Relaxed structures: PdO

In PdO, a fraction x of the O atoms was replaced by Se. Every composition used one cell of 8 atoms with 4 of these sites, and the atoms and the lattice relaxed.

Pd4SeO3 (I-42m), relaxed in LDA (SIESTA):
{"group": "I-42m", "cell": {"a": 4.4, "c": 11.532}, "sites": [["O", "2b", 0, 0, 0.5], ["O", "4e", 0, 0, 0.2415], ["Pd", "8i", 0.2321, 0.2321, 0.6338], ["Se", "2a", 0, 0, 0]]}

Pd2SeO (Fmmm), relaxed in LDA (SIESTA):
{"group": "Fmmm", "cell": {"a": 6.383, "b": 6.395, "c": 12.484}, "sites": [["O", "8i", 0, 0, 0.1419], ["Pd", "8d", 0.25, 0, 0.25], ["Pd", "8h", 0, 0.2062, 0], ["Se", "8i", 0, 0, 0.3864]]}

Pd4Se3O (I-42m), relaxed in LDA (SIESTA):
{"group": "I-42m", "cell": {"a": 4.654, "c": 13.184}, "sites": [["O", "2a", 0, 0, 0], ["Pd", "8i", 0.2182, 0.2182, 0.8852], ["Se", "2b", 0, 0, 0.5], ["Se", "4e", 0, 0, 0.2684]]}

PdSe (P42/mmc), relaxed in LDA (SIESTA):
{"group": "P4_2/mmc", "cell": {"a": 3.593, "c": 6.546}, "sites": [["Pd", "2c", 0, 0.5, 0], ["Se", "2f", 0.5, 0.5, 0.25]]}
